Relaxed structures: PHF2

Biaxial strain was applied to PHF2 in the (001) plane. Positive strain is tensile. Indices refer to the conventional cell of the ordered crystal (P212121). The atoms and the rest of the lattice relaxed, so that the only stress is the imposed one.

PHF2 (P212121), -2% biaxial strain in the (001) plane, relaxed in r2SCAN+D3(BJ) (VASP):
{"group": "P2_12_12_1", "cell": {"a": 4.182, "b": 5.975, "c": 7.547}, "sites": [["F", "4a", 0.0295, 0.1347, 0.2536], ["F", "4a", 0.0374, 0.0801, 0.6467], ["H", "4a", 0.0047, 0.9458, 0.991], ["P", "4a", 0.2131, 0.1015, 0.0698]]}

PHF2 (P212121), -2% biaxial strain in the (001) plane, relaxed in rev-vdW-DF2 (Quantum ESPRESSO):
{"group": "P2_12_12_1", "cell": {"a": 4.317, "b": 6.171, "c": 7.759}, "sites": [["F", "4a", 0.0336, 0.1286, 0.2529], ["F", "4a", 0.0404, 0.0861, 0.6453], ["H", "4a", 0.0065, 0.9467, 0.9951], ["P", "4a", 0.219, 0.0967, 0.0722]]}

PHF2 (P212121), -1% biaxial strain in the (001) plane, relaxed in r2SCAN+D3(BJ) (VASP):
{"group": "P2_12_12_1", "cell": {"a": 4.224, "b": 6.036, "c": 7.524}, "sites": [["F", "4a", 0.0313, 0.1343, 0.2551], ["F", "4a", 0.0398, 0.079, 0.6471], ["H", "4a", 0.0048, 0.9472, 0.9925], ["P", "4a", 0.2132, 0.101, 0.0706]]}

PHF2 (P212121), -1% biaxial strain in the (001) plane, relaxed in rev-vdW-DF2 (Quantum ESPRESSO):
{"group": "P2_12_12_1", "cell": {"a": 4.361, "b": 6.234, "c": 7.737}, "sites": [["F", "4a", 0.0354, 0.1286, 0.2543], ["F", "4a", 0.043, 0.0844, 0.6459], ["H", "4a", 0.007, 0.9478, 0.9965], ["P", "4a", 0.2186, 0.0964, 0.0729]]}

PHF2 (P212121), +1% biaxial strain in the (001) plane, relaxed in r2SCAN+D3(BJ) (VASP):
{"group": "P2_12_12_1", "cell": {"a": 4.31, "b": 6.158, "c": 7.488}, "sites": [["F", "4a", 0.0346, 0.1341, 0.2576], ["F", "4a", 0.0454, 0.0767, 0.6478], ["H", "4a", 0.0049, 0.9501, 0.9951], ["P", "4a", 0.2127, 0.1002, 0.0722]]}

PHF2 (P212121), +1% biaxial strain in the (001) plane, relaxed in rev-vdW-DF2 (Quantum ESPRESSO):
{"group": "P2_12_12_1", "cell": {"a": 4.449, "b": 6.36, "c": 7.704}, "sites": [["F", "4a", 0.0394, 0.1291, 0.2566], ["F", "4a", 0.0482, 0.0814, 0.6469], ["H", "4a", 0.0079, 0.9501, 0.9994], ["P", "4a", 0.2179, 0.0959, 0.0742]]}

PHF2 (P212121), +2% biaxial strain in the (001) plane, relaxed in r2SCAN+D3(BJ) (VASP):
{"group": "P2_12_12_1", "cell": {"a": 4.352, "b": 6.219, "c": 7.474}, "sites": [["F", "4a", 0.0367, 0.1341, 0.2587], ["F", "4a", 0.0478, 0.0755, 0.6481], ["H", "4a", 0.0054, 0.9515, 0.9965], ["P", "4a", 0.2128, 0.0998, 0.0729]]}

PHF2 (P212121), +2% biaxial strain in the (001) plane, relaxed in rev-vdW-DF2 (Quantum ESPRESSO):
{"group": "P2_12_12_1", "cell": {"a": 4.493, "b": 6.423, "c": 7.691}, "sites": [["F", "4a", 0.0415, 0.1295, 0.2576], ["F", "4a", 0.0509, 0.08, 0.6473], ["H", "4a", 0.0084, 0.9514, 0.0007], ["P", "4a", 0.2176, 0.0956, 0.0748]]}

PHF2 (P212121), +2% biaxial strain in the (001) plane, other dimensions held, relaxed in r2SCAN+D3(BJ) (VASP):
{"group": "P2_12_12_1", "cell": {"a": 4.352, "b": 6.219, "c": 7.504}, "sites": [["F", "4a", 0.0361, 0.1341, 0.2581], ["F", "4a", 0.0476, 0.0752, 0.6485], ["H", "4a", 0.0062, 0.9513, 0.9969], ["P", "4a", 0.213, 0.0999, 0.0733]]}

PHF2 (P212121), +2% biaxial strain in the (001) plane, other dimensions held, relaxed in rev-vdW-DF2 (Quantum ESPRESSO):
{"group": "P2_12_12_1", "cell": {"a": 4.493, "b": 6.423, "c": 7.72}, "sites": [["F", "4a", 0.0419, 0.1293, 0.257], ["F", "4a", 0.0505, 0.0804, 0.647], ["H", "4a", 0.009, 0.9514, 0.0008], ["P", "4a", 0.2183, 0.0955, 0.0749]]}
